Relaxed structures: CrPt4CoP

In CrPt4CoP, every Co atom was replaced by Ni, Rh or Au. Each began in the structure of CrPt4CoP, and the atoms and the lattice relaxed within its symmetry.

CrPt4CoP (P4/mmm), spin-polarized, relaxed in PBEsol (our DFT code) (doubtful):
{"group": "P4/mmm", "cell": {"a": 3.847, "c": 6.647}, "sites": [["Co", "1c", 0.5, 0.5, 0], ["Cr", "1a", 0, 0, 0], ["P", "1d", 0.5, 0.5, 0.5], ["Pt", "4i", 0, 0.5, 0.2753]]}

CrPt4CoP (P4/mmm), spin-polarized, relaxed in BEEF-vdW (VASP) (doubtful):
{"group": "P4/mmm", "cell": {"a": 3.921, "c": 6.794}, "sites": [["Co", "1c", 0.5, 0.5, 0], ["Cr", "1a", 0, 0, 0], ["P", "1d", 0.5, 0.5, 0.5], ["Pt", "4i", 0, 0.5, 0.2791]]}

CrPt4CoP (P4/mmm), spin-polarized, relaxed in HSE06 (our DFT code) (doubtful):
{"group": "P4/mmm", "cell": {"a": 3.888, "c": 6.816}, "sites": [["Co", "1c", 0.5, 0.5, 0], ["Cr", "1a", 0, 0, 0], ["P", "1d", 0.5, 0.5, 0.5], ["Pt", "4i", 0, 0.5, 0.2848]]}

CrPt4NiP (P4/mmm), spin-polarized, relaxed in PBEsol (our DFT code):
{"group": "P4/mmm", "cell": {"a": 3.864, "c": 6.615}, "sites": [["Cr", "1a", 0, 0, 0], ["Ni", "1c", 0.5, 0.5, 0], ["P", "1d", 0.5, 0.5, 0.5], ["Pt", "4i", 0, 0.5, 0.2775]]}

CrPt4NiP (P4/mmm), spin-polarized, relaxed in BEEF-vdW (VASP):
{"group": "P4/mmm", "cell": {"a": 3.937, "c": 6.723}, "sites": [["Cr", "1a", 0, 0, 0], ["Ni", "1c", 0.5, 0.5, 0], ["P", "1d", 0.5, 0.5, 0.5], ["Pt", "4i", 0, 0.5, 0.2795]]}

CrPt4NiP (P4/mmm), spin-polarized, relaxed in HSE06 (our DFT code) (doubtful):
{"group": "P4/mmm", "cell": {"a": 3.879, "c": 6.79}, "sites": [["Cr", "1a", 0, 0, 0], ["Ni", "1c", 0.5, 0.5, 0], ["P", "1d", 0.5, 0.5, 0.5], ["Pt", "4i", 0, 0.5, 0.2831]]}

CrPt4RhP (P4/mmm), spin-polarized, relaxed in BEEF-vdW (VASP):
{"group": "P4/mmm", "cell": {"a": 3.93, "c": 6.936}, "sites": [["Cr", "1a", 0, 0, 0], ["P", "1d", 0.5, 0.5, 0.5], ["Pt", "4i", 0, 0.5, 0.2868], ["Rh", "1c", 0.5, 0.5, 0]]}

CrPt4RhP (P4/mmm), spin-polarized, relaxed in r2SCAN (our DFT code):
{"group": "P4/mmm", "cell": {"a": 3.882, "c": 6.885}, "sites": [["Cr", "1a", 0, 0, 0], ["P", "1d", 0.5, 0.5, 0.5], ["Pt", "4i", 0, 0.5, 0.2868], ["Rh", "1c", 0.5, 0.5, 0]]}

CrPt4AuP (P4/mmm), spin-polarized, relaxed in BEEF-vdW (VASP):
{"group": "P4/mmm", "cell": {"a": 4.001, "c": 7.028}, "sites": [["Au", "1c", 0.5, 0.5, 0], ["Cr", "1a", 0, 0, 0], ["P", "1d", 0.5, 0.5, 0.5], ["Pt", "4i", 0, 0.5, 0.2959]]}

CrPt4AuP (P4/mmm), spin-polarized, relaxed in r2SCAN (our DFT code):
{"group": "P4/mmm", "cell": {"a": 3.945, "c": 6.954}, "sites": [["Au", "1c", 0.5, 0.5, 0], ["Cr", "1a", 0, 0, 0], ["P", "1d", 0.5, 0.5, 0.5], ["Pt", "4i", 0, 0.5, 0.2952]]}

CrPt4AuP (P4/mmm), spin-polarized, relaxed in HSE06 (our DFT code):
{"group": "P4/mmm", "cell": {"a": 3.941, "c": 6.951}, "sites": [["Au", "1c", 0.5, 0.5, 0], ["Cr", "1a", 0, 0, 0], ["P", "1d", 0.5, 0.5, 0.5], ["Pt", "4i", 0, 0.5, 0.2976]]}

CrPt4AuP (P4/mmm), held on the lattice of CrPt4CoP, spin-polarized, relaxed in PBEsol (our DFT code):
{"group": "P4/mmm", "cell": {"a": 3.847, "c": 6.647}, "sites": [["Au", "1c", 0.5, 0.5, 0], ["Cr", "1a", 0, 0, 0], ["P", "1d", 0.5, 0.5, 0.5], ["Pt", "4i", 0, 0.5, 0.292]]}

CrPt4AuP (P4/mmm), held on the lattice of CrPt4CoP, spin-polarized, relaxed in BEEF-vdW (VASP):
{"group": "P4/mmm", "cell": {"a": 3.921, "c": 6.795}, "sites": [["Au", "1c", 0.5, 0.5, 0], ["Cr", "1a", 0, 0, 0], ["P", "1d", 0.5, 0.5, 0.5], ["Pt", "4i", 0, 0.5, 0.2939]]}

CrPt4AuP (P4/mmm), held on the lattice of CrPt4CoP, spin-polarized, relaxed in r2SCAN (our DFT code):
{"group": "P4/mmm", "cell": {"a": 3.883, "c": 6.784}, "sites": [["Au", "1c", 0.5, 0.5, 0], ["Cr", "1a", 0, 0, 0], ["P", "1d", 0.5, 0.5, 0.5], ["Pt", "4i", 0, 0.5, 0.2939]]}

CrPt4AuP (P4/mmm), held on the lattice of CrPt4CoP, spin-polarized, relaxed in HSE06 (our DFT code):
{"group": "P4/mmm", "cell": {"a": 3.887, "c": 6.816}, "sites": [["Au", "1c", 0.5, 0.5, 0], ["Cr", "1a", 0, 0, 0], ["P", "1d", 0.5, 0.5, 0.5], ["Pt", "4i", 0, 0.5, 0.2962]]}
